Relaxed structures: SrHfO3

In SrHfO3, every O atom was replaced by S or Se. Each began in the structure of SrHfO3, and the atoms and the lattice relaxed within its symmetry.

SrHfO3 (I4/mcm), relaxed in MS0 (VASP):
{"group": "I4/mcm", "cell": {"a": 5.739, "c": 8.264}, "sites": [["Hf", "4c", 0, 0, 0], ["O", "4a", 0, 0, 0.25], ["O", "8h", 0.1997, 0.3003, 0.5], ["Sr", "4b", 0, 0.5, 0.25]]}

SrHfS3 (I4/mcm), unstable to distortion according to a learned potential, relaxed in PBEsol (VASP):
{"group": "I4/mcm", "cell": {"a": 6.733, "c": 10.029}, "sites": [["Hf", "4c", 0, 0, 0], ["S", "4a", 0, 0, 0.25], ["S", "8h", 0.1751, 0.3249, 0.5], ["Sr", "4b", 0, 0.5, 0.25]]}

SrHfS3 (I4/mcm), unstable to distortion according to a learned potential, relaxed in r2SCAN (VASP):
{"group": "I4/mcm", "cell": {"a": 6.81, "c": 10.09}, "sites": [["Hf", "4c", 0, 0, 0], ["S", "4a", 0, 0, 0.25], ["S", "8h", 0.1791, 0.3209, 0.5], ["Sr", "4b", 0, 0.5, 0.25]]}

SrHfS3 (I4/mcm), unstable to distortion according to a learned potential, relaxed in LDA (GPAW):
{"group": "I4/mcm", "cell": {"a": 6.667, "c": 9.975}, "sites": [["Hf", "4c", 0, 0, 0], ["S", "4a", 0, 0, 0.25], ["S", "8h", 0.1725, 0.3275, 0.5], ["Sr", "4b", 0, 0.5, 0.25]]}

SrHfS3 (I4/mcm), unstable to distortion according to a learned potential, relaxed in MS0 (VASP):
{"group": "I4/mcm", "cell": {"a": 6.826, "c": 10.088}, "sites": [["Hf", "4c", 0, 0, 0], ["S", "4a", 0, 0, 0.25], ["S", "8h", 0.1795, 0.3205, 0.5], ["Sr", "4b", 0, 0.5, 0.25]]}

SrHfSe3 (I4/mcm), unstable to distortion according to a learned potential, relaxed in PBEsol (VASP):
{"group": "I4/mcm", "cell": {"a": 7.024, "c": 10.535}, "sites": [["Hf", "4c", 0, 0, 0], ["Se", "4a", 0, 0, 0.25], ["Se", "8h", 0.1713, 0.3287, 0.5], ["Sr", "4b", 0, 0.5, 0.25]]}

SrHfSe3 (I4/mcm), unstable to distortion according to a learned potential, relaxed in r2SCAN (VASP):
{"group": "I4/mcm", "cell": {"a": 7.107, "c": 10.598}, "sites": [["Hf", "4c", 0, 0, 0], ["Se", "4a", 0, 0, 0.25], ["Se", "8h", 0.1752, 0.3248, 0.5], ["Sr", "4b", 0, 0.5, 0.25]]}

SrHfSe3 (I4/mcm), unstable to distortion according to a learned potential, relaxed in LDA (GPAW):
{"group": "I4/mcm", "cell": {"a": 6.95, "c": 10.459}, "sites": [["Hf", "4c", 0, 0, 0], ["Se", "4a", 0, 0, 0.25], ["Se", "8h", 0.1693, 0.3307, 0.5], ["Sr", "4b", 0, 0.5, 0.25]]}

SrHfSe3 (I4/mcm), unstable to distortion according to a learned potential, relaxed in MS0 (VASP):
{"group": "I4/mcm", "cell": {"a": 7.117, "c": 10.6}, "sites": [["Hf", "4c", 0, 0, 0], ["Se", "4a", 0, 0, 0.25], ["Se", "8h", 0.1753, 0.3247, 0.5], ["Sr", "4b", 0, 0.5, 0.25]]}
